Relaxed structures: Sc4Al3N7

Biaxial strain was applied to Sc4Al3N7 in the (001) plane. Positive strain is tensile. Indices refer to the conventional cell of the ordered crystal (Immm). On the cubic axes of the simpler crystal in which Al and Sc aren't told apart, (001) is of the type {110}. The atoms and the rest of the lattice relaxed, so that the only stress is the imposed one.

Sc4Al3N7 (Immm), -2.4% biaxial strain in the (001) plane, relaxed in PBEsol (VASP):
{"group": "Immm", "cell": {"a": 2.95, "b": 4.262, "c": 21.471}, "sites": [["Al", "2c", 0, 0, 0.5], ["Al", "4i", 0, 0, 0.0665], ["N", "2b", 0, 0.5, 0.5], ["N", "4j", 0, 0.5, 0.0634], ["N", "4j", 0, 0.5, 0.2129], ["N", "4j", 0, 0.5, 0.366], ["Sc", "4i", 0, 0, 0.2118], ["Sc", "4i", 0, 0, 0.3638]]}

Sc4Al3N7 (Immm), -1.2% biaxial strain in the (001) plane, relaxed in PBEsol (VASP):
{"group": "Immm", "cell": {"a": 2.986, "b": 4.314, "c": 21.346}, "sites": [["Al", "2c", 0, 0, 0.5], ["Al", "4i", 0, 0, 0.0668], ["N", "2b", 0, 0.5, 0.5], ["N", "4j", 0, 0.5, 0.0636], ["N", "4j", 0, 0.5, 0.213], ["N", "4j", 0, 0.5, 0.3658], ["Sc", "4i", 0, 0, 0.2118], ["Sc", "4i", 0, 0, 0.3636]]}

Sc4Al3N7 (Immm), +1.2% biaxial strain in the (001) plane, relaxed in PBEsol (VASP):
{"group": "Immm", "cell": {"a": 3.059, "b": 4.419, "c": 21.131}, "sites": [["Al", "2c", 0, 0, 0.5], ["Al", "4i", 0, 0, 0.0672], ["N", "2b", 0, 0.5, 0.5], ["N", "4j", 0, 0.5, 0.0641], ["N", "4j", 0, 0.5, 0.2131], ["N", "4j", 0, 0.5, 0.3654], ["Sc", "4i", 0, 0, 0.2119], ["Sc", "4i", 0, 0, 0.3632]]}

Sc4Al3N7 (Immm), +2.4% biaxial strain in the (001) plane, relaxed in PBEsol (VASP):
{"group": "Immm", "cell": {"a": 3.095, "b": 4.471, "c": 21.038}, "sites": [["Al", "2c", 0, 0, 0.5], ["Al", "4i", 0, 0, 0.0675], ["N", "2b", 0, 0.5, 0.5], ["N", "4j", 0, 0.5, 0.0643], ["N", "4j", 0, 0.5, 0.2132], ["N", "4j", 0, 0.5, 0.3652], ["Sc", "4i", 0, 0, 0.2119], ["Sc", "4i", 0, 0, 0.363]]}

Sc4Al3N7 (Immm), +2.4% biaxial strain in the (001) plane, other dimensions held, relaxed in PBEsol (VASP):
{"group": "Immm", "cell": {"a": 3.095, "b": 4.471, "c": 21.233}, "sites": [["Al", "2c", 0, 0, 0.5], ["Al", "4i", 0, 0, 0.0674], ["N", "2b", 0, 0.5, 0.5], ["N", "4j", 0, 0.5, 0.0642], ["N", "4j", 0, 0.5, 0.2131], ["N", "4j", 0, 0.5, 0.3652], ["Sc", "4i", 0, 0, 0.212], ["Sc", "4i", 0, 0, 0.3632]]}
